Relaxed structures: Ti3MnO8

One point defect at a time was put into Ti3MnO8: O vacancy (site 2 of 4); Mn-on-Ti antisite. The perfect cell has 24 atoms. Its lattice was held, and the atoms relaxed.

Ti3MnO8 (P63mc), spin-polarized, relaxed in PBE (GPAW):
{"group": "P6_3mc", "cell": {"a": 5.938, "c": 8.848}, "sites": [["Mn", "2b", "1/3", "2/3", 0.4817], ["O", "2a", 0, 0, 0.3125], ["O", "2b", "1/3", "2/3", 0.0955], ["O", "6c", 0.0539, 0.5269, 0.3444], ["O", "6c", 0.1738, 0.3477, 0.6053], ["Ti", "6c", 0.1666, 0.3333, 0.2064]]}

A neutral O vacancy (site 2 of 4) in Ti3MnO8 (P63mc), 24-atom cell, spin-polarized, relaxed in PBE (GPAW):
23
Lattice="5.9379 0 0 -2.9689 5.1423 0 0 0 8.8484" pbc="T T T"
O 1.493 0.862 0.781
O -0.119 3.36 0.857
O 4.309 0.879 1.037
O 2.916 3.293 1.037
Ti 0.066 1.631 1.676
Ti -1.524 4.384 1.676
Ti 1.435 4.257 1.908
O 2.922 5.115 2.758
O 1.024 2.595 3.011
O -0.209 4.732 3.011
Mn 0.016 3.438 4.409
O 3.036 1.753 5.26
O 0.036 1.794 5.365
O -1.397 4.277 5.365
O 1.56 4.329 5.36
Ti 1.573 0.908 6.239
Ti 4.53 0.878 6.298
Ti 3.026 3.484 6.298
O 0.079 0.046 7.245
O 3.023 0.285 7.442
O 1.758 2.475 7.442
O 4.296 2.481 7.477
Mn 3.018 1.743 8.664

A neutral Mn-on-Ti antisite in Ti3MnO8 (P63mc), 24-atom cell, spin-polarized, relaxed in PBE (GPAW):
24
Lattice="5.9379 0 0 -2.9689 5.1423 0 0 0 8.8484" pbc="T T T"
O 1.54 0.873 0.924
O 4.407 0.884 0.937
O -0.022 3.441 0.877
O 2.983 3.372 0.924
Ti 0.049 1.675 1.807
Ti 1.542 4.263 1.807
Mn -1.427 4.252 1.877
O -2.932 5.121 2.773
O -1.28 2.741 3.026
O -0.045 4.881 3.026
O 1.232 2.717 3.05
Mn -0.021 3.44 4.257
O 2.952 1.724 5.269
O -0.013 1.798 5.345
O 1.405 4.255 5.345
O -1.432 4.255 5.366
Ti 4.439 0.865 6.231
Ti 1.472 0.863 6.262
Ti 2.957 3.436 6.262
O 5.921 0.01 7.185
O 2.968 0.277 7.467
O 1.727 2.431 7.488
O 4.213 2.434 7.467
Mn 2.992 1.701 8.696
